Relaxed structures: AgAl3

Biaxial strain was applied to AgAl3 in the (001) plane. Positive strain is tensile. The atoms and the rest of the lattice relaxed, so that the only stress is the imposed one.

AgAl3 (P4/mmm), relaxed in PBE (VASP):
{"group": "P4/mmm", "cell": {"a": 2.888, "c": 8.017}, "sites": [["Ag", "1b", 0, 0, 0.5], ["Al", "1a", 0, 0, 0], ["Al", "2h", 0.5, 0.5, 0.2497]]}

AgAl3 (P4/mmm), relaxed in PBEsol (GPAW):
{"group": "P4/mmm", "cell": {"a": 2.868, "c": 7.907}, "sites": [["Ag", "1b", 0, 0, 0.5], ["Al", "1a", 0, 0, 0], ["Al", "2h", 0.5, 0.5, 0.2535]]}

AgAl3 (P4/mmm), relaxed in r2SCAN (VASP):
{"group": "P4/mmm", "cell": {"a": 2.854, "c": 7.953}, "sites": [["Ag", "1b", 0, 0, 0.5], ["Al", "1a", 0, 0, 0], ["Al", "2h", 0.5, 0.5, 0.2487]]}

AgAl3 (P4/mmm), -1% biaxial strain in the (001) plane, relaxed in PBE (VASP):
{"group": "P4/mmm", "cell": {"a": 2.86, "c": 8.056}, "sites": [["Ag", "1b", 0, 0, 0.5], ["Al", "1a", 0, 0, 0], ["Al", "2h", 0.5, 0.5, 0.2491]]}

AgAl3 (P4/mmm), -1% biaxial strain in the (001) plane, relaxed in PBEsol (GPAW):
{"group": "P4/mmm", "cell": {"a": 2.84, "c": 7.96}, "sites": [["Ag", "1b", 0, 0, 0.5], ["Al", "1a", 0, 0, 0], ["Al", "2h", 0.5, 0.5, 0.2527]]}

AgAl3 (P4/mmm), -2% biaxial strain in the (001) plane, relaxed in PBE (VASP):
{"group": "P4/mmm", "cell": {"a": 2.831, "c": 8.109}, "sites": [["Ag", "1b", 0, 0, 0.5], ["Al", "1a", 0, 0, 0], ["Al", "2h", 0.5, 0.5, 0.2484]]}

AgAl3 (P4/mmm), -2% biaxial strain in the (001) plane, relaxed in PBEsol (GPAW):
{"group": "P4/mmm", "cell": {"a": 2.811, "c": 8.013}, "sites": [["Ag", "1b", 0, 0, 0.5], ["Al", "1a", 0, 0, 0], ["Al", "2h", 0.5, 0.5, 0.2519]]}

AgAl3 (P4/mmm), -3% biaxial strain in the (001) plane, relaxed in PBE (VASP):
{"group": "P4/mmm", "cell": {"a": 2.802, "c": 8.156}, "sites": [["Ag", "1b", 0, 0, 0.5], ["Al", "1a", 0, 0, 0], ["Al", "2h", 0.5, 0.5, 0.2477]]}

AgAl3 (P4/mmm), -3% biaxial strain in the (001) plane, relaxed in PBEsol (GPAW):
{"group": "P4/mmm", "cell": {"a": 2.782, "c": 8.068}, "sites": [["Ag", "1b", 0, 0, 0.5], ["Al", "1a", 0, 0, 0], ["Al", "2h", 0.5, 0.5, 0.2511]]}

AgAl3 (P4/mmm), -3% biaxial strain in the (001) plane, relaxed in r2SCAN (VASP):
{"group": "P4/mmm", "cell": {"a": 2.768, "c": 8.085}, "sites": [["Ag", "1b", 0, 0, 0.5], ["Al", "1a", 0, 0, 0], ["Al", "2h", 0.5, 0.5, 0.2464]]}

AgAl3 (P4/mmm), -3% biaxial strain in the (001) plane, relaxed in LDA (CP2K):
{"group": "P4/mmm", "cell": {"a": 2.753, "c": 7.969}, "sites": [["Ag", "1b", 0, 0, 0.5], ["Al", "1a", 0, 0, 0], ["Al", "2h", 0.5, 0.5, 0.2494]]}

AgAl3 (P4/mmm), -3% biaxial strain in the (001) plane, other dimensions held, relaxed in PBE (VASP):
{"group": "P4/mmm", "cell": {"a": 2.802, "c": 8.016}, "sites": [["Ag", "1b", 0, 0, 0.5], ["Al", "1a", 0, 0, 0], ["Al", "2h", 0.5, 0.5, 0.2479]]}

AgAl3 (P4/mmm), -3% biaxial strain in the (001) plane, other dimensions held, relaxed in PBEsol (GPAW):
{"group": "P4/mmm", "cell": {"a": 2.782, "c": 7.907}, "sites": [["Ag", "1b", 0, 0, 0.5], ["Al", "1a", 0, 0, 0], ["Al", "2h", 0.5, 0.5, 0.251]]}
